Relaxed structures: Sn4GeSeTe4

One point defect at a time was put into Sn4GeSeTe4: Se-on-Sn antisite (site 3 of 4); Se-on-Sn antisite (site 4 of 4). The perfect cell has 30 atoms. Its lattice was held, and the atoms relaxed.

Sn4GeSeTe4 (Cm), relaxed in PBEsol:
{"group": "Cm", "cell": {"a": 7.513, "b": 4.338, "c": 18.04, "beta": 97.98}, "sites": [["Ge", "2a", 0.4918, 0.5, 0.9928], ["Se", "2a", 0.3058, 0, 0.9057], ["Sn", "2a", 0.1057, 0.5, 0.8223], ["Sn", "2a", 0.2035, 0, 0.6113], ["Sn", "2a", 0.2988, 0.5, 0.4006], ["Sn", "2a", 0.3933, 0, 0.1898], ["Te", "2a", 0.0022, 0.5, 0.4998], ["Te", "2a", 0.0983, 0, 0.2892], ["Te", "2a", 0.1941, 0.5, 0.0781], ["Te", "2a", 0.4063, 0.5, 0.7105]]}

A neutral Se-on-Sn antisite (site 3 of 4) in Sn4GeSeTe4 (Cm), 30-atom cell, relaxed in PBEsol:
30
Lattice="-6.5064 -3.7564 0 6.5064 -3.7564 0 2.1688 1.2521 17.8658" pbc="T T T"
Ge 2.083 -3.742 0.104
Ge -0.031 -0.082 0.104
Ge -2.304 -3.835 0.166
Se -4.212 -2.516 1.703
Se 0.104 -2.444 1.667
Se 4.39 -2.39 1.703
Sn -0.018 -4.994 3.217
Sn -2.165 -1.275 3.217
Sn 2.165 -1.254 3.217
Te -2.046 -3.686 5.161
Te 2.271 -3.729 5.202
Te 6.581 -3.681 5.202
Sn -0.01 -2.51 6.942
Sn 2.134 -6.193 7.051
Sn 4.379 -2.568 7.051
Te 0.092 -4.977 8.873
Te 4.411 -4.945 8.873
Te 2.266 -1.196 8.976
Se -2.48 -3.936 10.541
Sn 2.151 -3.824 10.766
Sn 6.439 -3.738 10.766
Te -0.038 -2.526 12.597
Te 2.137 -6.22 12.718
Te 4.357 -2.553 12.718
Sn -0.014 -5.06 14.449
Sn 4.286 -4.995 14.449
Sn 2.041 -1.326 14.421
Te 2.206 -3.735 16.432
Te 0.038 0.022 16.432
Te -2.177 -3.761 16.472

A neutral Se-on-Sn antisite (site 4 of 4) in Sn4GeSeTe4 (Cm), 30-atom cell, relaxed in PBEsol:
30
Lattice="-6.5064 -3.7564 0 6.5064 -3.7564 0 2.1688 1.2521 17.8658" pbc="T T T"
Ge -2.401 -3.875 0.118
Ge 2.133 -3.862 0.111
Ge 6.384 -3.712 0.111
Se -4.252 -2.516 1.652
Se 0.017 -2.479 1.739
Se 4.357 -2.402 1.652
Sn -0.039 -4.961 3.189
Sn -2.16 -1.287 3.189
Sn 2.082 -1.287 3.23
Te -2.099 -3.701 5.164
Te 2.232 -3.714 5.206
Te 6.561 -3.7 5.206
Sn -4.33 -2.505 7.011
Sn 0.011 -2.483 6.972
Sn 4.328 -2.474 7.011
Te 2.253 -1.188 8.939
Te 0.077 -4.961 8.96
Te 4.404 -4.942 8.96
Sn -2.214 -3.767 10.729
Sn 2.191 -3.815 10.821
Sn 6.454 -3.685 10.821
Te 2.209 -6.19 12.639
Te 4.406 -2.482 12.639
Te 0.091 -2.436 12.73
Se 1.837 -1.429 14.305
Sn -0.063 -5.072 14.553
Sn 4.238 -5.009 14.553
Te -2.255 -3.791 16.39
Te 2.187 -3.82 16.465
Te 6.447 -3.686 16.465
